Relaxed structures: Ti2Pd

The amount of Bi in Ti2Pd was varied, by putting it in place of one Ti atom in cells of 27, 15 and 6 atoms. In each cell the atoms and the lattice relaxed.

Ti2Pd (I4/mmm), relaxed in SCAN (VASP):
{"group": "I4/mmm", "cell": {"a": 3.102, "c": 9.811}, "sites": [["Pd", "2a", 0, 0, 0], ["Ti", "4e", 0, 0, 0.3367]]}

Bi substituting for Ti in Ti2Pd (I4/mmm), 5.56% Bi, relaxed in r2SCAN (our DFT code):
{"group": "I4mm", "cell": {"a": 9.311, "c": 10.129}, "sites": [["Bi", "2a", 0, 0, 0.0139], ["Pd", "2a", 0, 0, 0.6529], ["Pd", "8c", 0.1806, 0.1806, 0.1763], ["Pd", "8d", 0, 0.3303, 0.662], ["Ti", "2a", 0, 0, 0.3219], ["Ti", "8c", 0.1649, 0.1649, 0.4961], ["Ti", "8c", 0.1659, 0.1659, 0.8308], ["Ti", "8d", 0, 0.3353, 0.0068], ["Ti", "8d", 0, 0.3373, 0.3308]]}

Bi substituting for Ti in Ti2Pd (I4/mmm), 5.56% Bi, relaxed in PBEsol (our DFT code):
{"group": "I4mm", "cell": {"a": 9.279, "c": 9.943}, "sites": [["Bi", "2a", 0, 0, 0.0165], ["Pd", "2a", 0, 0, 0.6537], ["Pd", "8c", 0.1823, 0.1823, 0.1749], ["Pd", "8d", 0, 0.3277, 0.6628], ["Ti", "2a", 0, 0, 0.3204], ["Ti", "8c", 0.1646, 0.1646, 0.4949], ["Ti", "8c", 0.1655, 0.1655, 0.8326], ["Ti", "8d", 0, 0.3358, 0.007], ["Ti", "8d", 0, 0.3376, 0.3303]]}

Bi substituting for Ti in Ti2Pd (I4/mmm), 10% Bi, relaxed in r2SCAN (our DFT code):
{"group": "I4", "cell": {"a": 6.988, "c": 10.141}, "sites": [["Bi", "2a", 0, 0, 0.0568], ["Pd", "2a", 0, 0, 0.4163], ["Pd", "8c", 0.1092, 0.3197, 0.8931], ["Ti", "2a", 0, 0, 0.7418], ["Ti", "8c", 0.0996, 0.2957, 0.5664], ["Ti", "8c", 0.1009, 0.3025, 0.2368]]}

Bi substituting for Ti in Ti2Pd (I4/mmm), 10% Bi, relaxed in PBEsol (our DFT code):
{"group": "I4", "cell": {"a": 6.964, "c": 9.959}, "sites": [["Bi", "2a", 0, 0, 0.0567], ["Pd", "2a", 0, 0, 0.4149], ["Pd", "8c", 0.1084, 0.3201, 0.8937], ["Ti", "2a", 0, 0, 0.7415], ["Ti", "8c", 0.1, 0.2961, 0.5666], ["Ti", "8c", 0.1019, 0.3027, 0.2364]]}

Bi substituting for Ti in Ti2Pd (I4/mmm), 10% Bi, relaxed in HISS (our DFT code):
{"group": "I4", "cell": {"a": 6.841, "c": 10.466}, "sites": [["Bi", "2a", 0, 0, 0.0558], ["Pd", "2a", 0, 0, 0.4183], ["Pd", "8c", 0.1094, 0.3162, 0.8921], ["Ti", "2a", 0, 0, 0.7399], ["Ti", "8c", 0.0986, 0.3015, 0.2367], ["Ti", "8c", 0.099, 0.2952, 0.5677]]}

Bi substituting for Ti in Ti2Pd (I4/mmm), 10% Bi, relaxed in HSE06 (our DFT code):
{"group": "I4", "cell": {"a": 6.9, "c": 10.344}, "sites": [["Bi", "2a", 0, 0, 0.0559], ["Pd", "2a", 0, 0, 0.4171], ["Pd", "8c", 0.1097, 0.3178, 0.8927], ["Ti", "2a", 0, 0, 0.7408], ["Ti", "8c", 0.0991, 0.295, 0.5674], ["Ti", "8c", 0.0995, 0.302, 0.2364]]}

Bi substituting for Ti in Ti2Pd (I4/mmm), 25% Bi, relaxed in r2SCAN (our DFT code):
6
Lattice="2.9691 2.9691 0 -2.9659 2.9659 0 1.483 -1.483 5.8893" pbc="T T T"
Pd 0 0 0.029
Pd 0.002 2.967 0.225
Ti 1.485 1.485 1.826
Ti -1.483 1.483 1.877
Ti 0 0 3.897
Bi 0.002 2.967 3.926

Bi substituting for Ti in Ti2Pd (I4/mmm), 25% Bi, relaxed in PBEsol (our DFT code):
6
Lattice="2.9298 2.9298 0 -2.9312 2.9312 0 1.4656 -1.4656 5.8779" pbc="T T T"
Pd 0 0 0.032
Pd -0.001 2.931 0.194
Ti 1.465 1.465 1.836
Ti -1.466 1.466 1.881
Ti 0 0 3.897
Bi -0.001 2.931 3.915

Bi substituting for Ti in Ti2Pd (I4/mmm), 25% Bi, relaxed in SCAN (VASP):
6
Lattice="2.9633 2.9633 0 -2.9539 2.9539 0 1.4769 -1.4769 5.8822" pbc="T T T"
Pd 0 0 0.02
Pd 0.005 2.959 0.252
Ti 1.482 1.482 1.812
Ti -1.477 1.477 1.858
Ti 0 0 3.907
Bi 0.005 2.959 3.915

Bi substituting for Ti in Ti2Pd (I4/mmm), 25% Bi, relaxed in HISS (our DFT code):
6
Lattice="2.9751 2.9751 0 -2.9557 2.9557 0 1.4778 -1.4778 5.8148" pbc="T T T"
Pd 0 0 0.035
Pd 0.01 2.965 0.203
Ti 1.488 1.488 1.793
Ti -1.478 1.478 1.871
Ti 0 0 3.807
Bi 0.01 2.965 3.92

Bi substituting for Ti in Ti2Pd (I4/mmm), 25% Bi, relaxed in HSE06 (our DFT code):
6
Lattice="2.9711 2.9711 0 -2.9676 2.9676 0 1.4838 -1.4838 5.8333" pbc="T T T"
Pd 0 0 0.015
Pd 0.002 2.969 0.218
Ti 1.486 1.486 1.812
Ti -1.484 1.484 1.874
Ti 0 0 3.833
Bi 0.002 2.969 3.915
